Relaxed structures: K3AuO

In K3AuO, one O atom in 7 was replaced by N or F. All runs used one cell of 35 atoms, in which the atoms and the lattice relaxed.

N substituting for O in K3AuO (Pm-3m), 1 in 7, spin-polarized, relaxed in PBEsol (VASP):
{"group": "R-3", "cell": {"a": 19.551, "c": 9.049}, "sites": [["Au", "3a", 0, 0, 0], ["Au", "18f", 0.0474, 0.2375, 0.6662], ["K", "9e", 0, 0.5, 0], ["K", "18f", 0.0233, 0.6197, 0.3349], ["K", "18f", 0.0247, 0.1229, 0.3275], ["K", "18f", 0.072, 0.8567, 0.9991], ["N", "3b", 0, 0, 0.5], ["O", "18f", 0.0481, 0.2393, 0.1647]]}

F substituting for O in K3AuO (Pm-3m), 1 in 7, relaxed in PBEsol (VASP):
{"group": "R-3", "cell": {"a": 19.46, "c": 9.018}, "sites": [["Au", "3a", 0, 0, 0], ["Au", "18f", 0.0465, 0.2326, 0.6632], ["F", "3b", 0, 0, 0.5], ["K", "9e", 0, 0.5, 0], ["K", "18f", 0.0228, 0.6191, 0.3316], ["K", "18f", 0.024, 0.1223, 0.3284], ["K", "18f", 0.0727, 0.8572, 0.9992], ["O", "18f", 0.0466, 0.237, 0.1686]]}
